Tl4O4Cl2IBr (Fmm2)

This crystal was derived from Tl2O2ClBr (Pmm2) by replacing 50% of the Br by I in an ordered pattern.

Method
The geometry is from r2SCAN+D3(BJ) (our DFT code, 500 eV cutoff) under symmetry constraints. Single-point runs followed with the hybrid HSE06+D3(BJ) (VASP). Values from rVV10 (our DFT code) follow a separate relaxation.

Computing times, on virtual CPUs of a shared AMD EPYC server
Method | k-points | One run
r2SCAN+D3(BJ) (our DFT code) | 6×6×6 | 3.1 min on 1 CPU
rVV10 (our DFT code) | 6×6×6 | 1.9 min on 1 CPU
r2SCAN+rVV10 (VASP) | 6×6×6 | not given
DD-r2SCANH+SOC (our DFT code) | 3×3×3 | 5.1 min on 6 CPUs
HSE06+D3(BJ) (VASP) | 3×3×3 | not given
One run is the wall time to compute the 12-atom cell from scratch, at fixed geometry with those k-points, plus any analysis of its bands, orbitals and charges, which differs between methods. One run of DD-r2SCANH+SOC (our DFT code) leaves out the run for its permittivity.

Spin-orbit coupling is left out of the properties listed below, though the crystal holds I and Tl. The formation energy's elemental references include the Br2 molecule and the I2 molecule.

Properties
Method | Band gap (eV) | Formation energy (eV/atom) | Volume per atom (Å³) | Bulk modulus (GPa)
r2SCAN+D3(BJ) | 0.63 | −0.814 | 22.97 | n/a
HSE06+D3(BJ) | 1.16 | n/a | n/a | n/a
rVV10 | 0.06 | −0.774 | 23.59 | 32

In r2SCAN+D3(BJ) the gap is indirect; the valence edge is mainly I p and Br p. The hybrid DD-r2SCANH+SOC in our DFT code disagrees on the band gap, giving 1.59 eV.

Stability
At 0 K, r2SCAN+D3(BJ) finds no imaginary vibration at the zone centre. Its r2SCAN+D3(BJ) energy of mixing from Tl2O2ClBr and Tl2O2ClI in the Pmm2 structure is −4 meV/atom.

Structure
data_Tl4O4Cl2IBr
_symmetry_space_group_name_H-M 'Fmm2'
_symmetry_Int_Tables_number 42
_cell_length_a 7.561
_cell_length_b 8.348
_cell_length_c 17.47
_cell_angle_alpha 90
_cell_angle_beta 90
_cell_angle_gamma 90
loop_
_atom_site_label
_atom_site_fract_x
_atom_site_fract_y
_atom_site_fract_z
O1 0 0 0.709
O2 0 0 0.2082
O3 0.25 0.25 0.1706
Cl1 0.25 0.25 0.3549
I1 0 0 0.5029
Br1 0 0 0.0127
Tl1 0 0.2505 0.2498
Tl2 0.249 0 0.1273